Relaxed structures: Ba3Hf2O7

In Ba3Hf2O7, a fraction x of the Hf atoms was replaced by Zr. Every composition used one cell of 24 atoms with 4 of these sites, and the atoms and the lattice relaxed.

Ba3Hf2O7 (I4/mmm), relaxed in r2SCAN (VASP):
{"group": "I4/mmm", "cell": {"a": 4.16, "c": 21.781}, "sites": [["Ba", "2a", 0, 0, 0], ["Ba", "4e", 0, 0, 0.1861], ["Hf", "4e", 0, 0, 0.4034], ["O", "2b", 0, 0, 0.5], ["O", "4e", 0, 0, 0.3082], ["O", "8g", 0, 0.5, 0.0957]]}

Ba3Hf2O7 (I4/mmm), relaxed in PBEsol (VASP):
{"group": "I4/mmm", "cell": {"a": 4.143, "c": 21.597}, "sites": [["Ba", "2a", 0, 0, 0], ["Ba", "4e", 0, 0, 0.186], ["Hf", "4e", 0, 0, 0.403], ["O", "2b", 0, 0, 0.5], ["O", "4e", 0, 0, 0.3072], ["O", "8g", 0, 0.5, 0.0959]]}

Ba6Hf3ZrO14 (Amm2), relaxed in PBEsol (VASP):
{"group": "Amm2", "cell": {"a": 5.872, "b": 5.872, "c": 21.611}, "sites": [["Ba", "2a", 0, 0, 0.0002], ["Ba", "2a", 0, 0, 0.1856], ["Ba", "2a", 0, 0, 0.8139], ["Ba", "2b", 0.5, 0, 0.3138], ["Ba", "2b", 0.5, 0, 0.5002], ["Ba", "2b", 0.5, 0, 0.686], ["Hf", "2a", 0, 0, 0.5974], ["Hf", "2b", 0.5, 0, 0.0971], ["Hf", "2b", 0.5, 0, 0.9029], ["O", "2a", 0, 0, 0.3063], ["O", "2a", 0, 0, 0.5007], ["O", "2a", 0, 0, 0.693], ["O", "2b", 0.5, 0, 0.0001], ["O", "2b", 0.5, 0, 0.1928], ["O", "2b", 0.5, 0, 0.8071], ["O", "8f", 0.2501, 0.25, 0.5961], ["O", "8f", 0.2513, 0.2488, 0.904], ["Zr", "2a", 0, 0, 0.4028]]}

Ba3HfZrO7 (Cmcm), relaxed in PBEsol (VASP):
{"group": "Cmcm", "cell": {"a": 5.886, "b": 21.624, "c": 5.886}, "sites": [["Ba", "4c", 0, 0.0639, 0.75], ["Ba", "4c", 0, 0.25, 0.75], ["Ba", "4c", 0, 0.4358, 0.75], ["Hf", "4c", 0, 0.1526, 0.25], ["O", "4c", 0, 0.0569, 0.25], ["O", "4c", 0, 0.2494, 0.25], ["O", "4c", 0, 0.4437, 0.25], ["O", "16h", 0.2487, 0.1538, 0.0012], ["Zr", "4c", 0, 0.3473, 0.25]]}

Ba6HfZr3O14 (Amm2), relaxed in PBEsol (VASP):
{"group": "Amm2", "cell": {"a": 5.899, "b": 5.899, "c": 21.638}, "sites": [["Ba", "2a", 0, 0, 0.0002], ["Ba", "2a", 0, 0, 0.1858], ["Ba", "2a", 0, 0, 0.8137], ["Ba", "2b", 0.5, 0, 0.3141], ["Ba", "2b", 0.5, 0, 0.5003], ["Ba", "2b", 0.5, 0, 0.6857], ["Hf", "2a", 0, 0, 0.5975], ["O", "2a", 0, 0, 0.3062], ["O", "2a", 0, 0, 0.5007], ["O", "2a", 0, 0, 0.6931], ["O", "2b", 0.5, 0, 0.0001], ["O", "2b", 0.5, 0, 0.1939], ["O", "2b", 0.5, 0, 0.8059], ["O", "8f", 0.2487, 0.2487, 0.5963], ["O", "8f", 0.25, 0.25, 0.9038], ["Zr", "2a", 0, 0, 0.4027], ["Zr", "2b", 0.5, 0, 0.0976], ["Zr", "2b", 0.5, 0, 0.9024]]}

Ba3Zr2O7 (I4/mmm), relaxed in r2SCAN (VASP):
{"group": "I4/mmm", "cell": {"a": 4.204, "c": 21.855}, "sites": [["Ba", "2a", 0, 0, 0], ["Ba", "4e", 0, 0, 0.1861], ["O", "2b", 0, 0, 0.5], ["O", "4e", 0, 0, 0.3068], ["O", "8g", 0, 0.5, 0.0962], ["Zr", "4e", 0, 0, 0.4027]]}
